Relaxed structures: Ca2Sn

A uniaxial stress strained Ca2Sn along [001]. Positive strain is tensile. The atoms and the rest of the lattice relaxed, so that the only stress is the imposed one.

Ca2Sn (Fm-3m), relaxed in TM (VASP):
{"group": "Fm-3m", "cell": {"a": 7.495}, "sites": [["Ca", "8c", 0.25, 0.25, 0.25], ["Sn", "4a", 0, 0, 0]]}

Ca2Sn (Fm-3m), relaxed in BLYP+D3 (SIESTA):
{"group": "Fm-3m", "cell": {"a": 7.456}, "sites": [["Ca", "8c", 0.25, 0.25, 0.25], ["Sn", "4a", 0, 0, 0]]}

Ca2Sn (Fm-3m), -2% uniaxial strain along [001], relaxed in r2SCAN (VASP):
{"group": "I4/mmm", "cell": {"a": 5.36, "c": 7.402}, "sites": [["Ca", "4d", 0, 0.5, 0.25], ["Sn", "2a", 0, 0, 0]]}

Ca2Sn (Fm-3m), -2% uniaxial strain along [001], relaxed in PBEsol (Quantum ESPRESSO):
{"group": "I4/mmm", "cell": {"a": 5.302, "c": 7.319}, "sites": [["Ca", "4d", 0, 0.5, 0.25], ["Sn", "2a", 0, 0, 0]]}

Ca2Sn (Fm-3m), -2% uniaxial strain along [001], relaxed in TM (VASP):
{"group": "I4/mmm", "cell": {"a": 5.321, "c": 7.345}, "sites": [["Ca", "4d", 0, 0.5, 0.25], ["Sn", "2a", 0, 0, 0]]}

Ca2Sn (Fm-3m), -2% uniaxial strain along [001], relaxed in BLYP+D3 (SIESTA):
{"group": "I4/mmm", "cell": {"a": 5.294, "c": 7.306}, "sites": [["Ca", "4d", 0, 0.5, 0.25], ["Sn", "2a", 0, 0, 0]]}

Ca2Sn (Fm-3m), -1% uniaxial strain along [001], relaxed in r2SCAN (VASP):
{"group": "I4/mmm", "cell": {"a": 5.35, "c": 7.478}, "sites": [["Ca", "4d", 0, 0.5, 0.25], ["Sn", "2a", 0, 0, 0]]}

Ca2Sn (Fm-3m), -1% uniaxial strain along [001], relaxed in PBEsol (Quantum ESPRESSO):
{"group": "I4/mmm", "cell": {"a": 5.292, "c": 7.394}, "sites": [["Ca", "4d", 0, 0.5, 0.25], ["Sn", "2a", 0, 0, 0]]}

Ca2Sn (Fm-3m), -1% uniaxial strain along [001], relaxed in TM (VASP):
{"group": "I4/mmm", "cell": {"a": 5.31, "c": 7.42}, "sites": [["Ca", "4d", 0, 0.5, 0.25], ["Sn", "2a", 0, 0, 0]]}

Ca2Sn (Fm-3m), -1% uniaxial strain along [001], relaxed in BLYP+D3 (SIESTA):
{"group": "I4/mmm", "cell": {"a": 5.283, "c": 7.381}, "sites": [["Ca", "4d", 0, 0.5, 0.25], ["Sn", "2a", 0, 0, 0]]}

Ca2Sn (Fm-3m), +1% uniaxial strain along [001], relaxed in r2SCAN (VASP):
{"group": "I4/mmm", "cell": {"a": 5.331, "c": 7.629}, "sites": [["Ca", "4d", 0, 0.5, 0.25], ["Sn", "2a", 0, 0, 0]]}

Ca2Sn (Fm-3m), +1% uniaxial strain along [001], relaxed in PBEsol (Quantum ESPRESSO):
{"group": "I4/mmm", "cell": {"a": 5.271, "c": 7.543}, "sites": [["Ca", "4d", 0, 0.5, 0.25], ["Sn", "2a", 0, 0, 0]]}

Ca2Sn (Fm-3m), +1% uniaxial strain along [001], relaxed in TM (VASP):
{"group": "I4/mmm", "cell": {"a": 5.289, "c": 7.57}, "sites": [["Ca", "4d", 0, 0.5, 0.25], ["Sn", "2a", 0, 0, 0]]}

Ca2Sn (Fm-3m), +1% uniaxial strain along [001], relaxed in BLYP+D3 (SIESTA):
{"group": "I4/mmm", "cell": {"a": 5.262, "c": 7.53}, "sites": [["Ca", "4d", 0, 0.5, 0.25], ["Sn", "2a", 0, 0, 0]]}

Ca2Sn (Fm-3m), +2% uniaxial strain along [001], relaxed in r2SCAN (VASP):
{"group": "I4/mmm", "cell": {"a": 5.322, "c": 7.704}, "sites": [["Ca", "4d", 0, 0.5, 0.25], ["Sn", "2a", 0, 0, 0]]}

Ca2Sn (Fm-3m), +2% uniaxial strain along [001], relaxed in PBEsol (Quantum ESPRESSO):
{"group": "I4/mmm", "cell": {"a": 5.261, "c": 7.618}, "sites": [["Ca", "4d", 0, 0.5, 0.25], ["Sn", "2a", 0, 0, 0]]}

Ca2Sn (Fm-3m), +2% uniaxial strain along [001], relaxed in TM (VASP):
{"group": "I4/mmm", "cell": {"a": 5.278, "c": 7.645}, "sites": [["Ca", "4d", 0, 0.5, 0.25], ["Sn", "2a", 0, 0, 0]]}

Ca2Sn (Fm-3m), +2% uniaxial strain along [001], relaxed in BLYP+D3 (SIESTA):
{"group": "I4/mmm", "cell": {"a": 5.252, "c": 7.605}, "sites": [["Ca", "4d", 0, 0.5, 0.25], ["Sn", "2a", 0, 0, 0]]}

Ca2Sn (Fm-3m), +2% uniaxial strain along [001], other dimensions held, relaxed in r2SCAN (VASP):
{"group": "I4/mmm", "cell": {"a": 5.341, "c": 7.704}, "sites": [["Ca", "4d", 0, 0.5, 0.25], ["Sn", "2a", 0, 0, 0]]}

Ca2Sn (Fm-3m), +2% uniaxial strain along [001], other dimensions held, relaxed in PBEsol (Quantum ESPRESSO):
{"group": "I4/mmm", "cell": {"a": 5.281, "c": 7.618}, "sites": [["Ca", "4d", 0, 0.5, 0.25], ["Sn", "2a", 0, 0, 0]]}

Ca2Sn (Fm-3m), +2% uniaxial strain along [001], other dimensions held, relaxed in TM (VASP):
{"group": "I4/mmm", "cell": {"a": 5.3, "c": 7.645}, "sites": [["Ca", "4d", 0, 0.5, 0.25], ["Sn", "2a", 0, 0, 0]]}

Ca2Sn (Fm-3m), +2% uniaxial strain along [001], other dimensions held, relaxed in BLYP+D3 (SIESTA):
{"group": "I4/mmm", "cell": {"a": 5.272, "c": 7.605}, "sites": [["Ca", "4d", 0, 0.5, 0.25], ["Sn", "2a", 0, 0, 0]]}
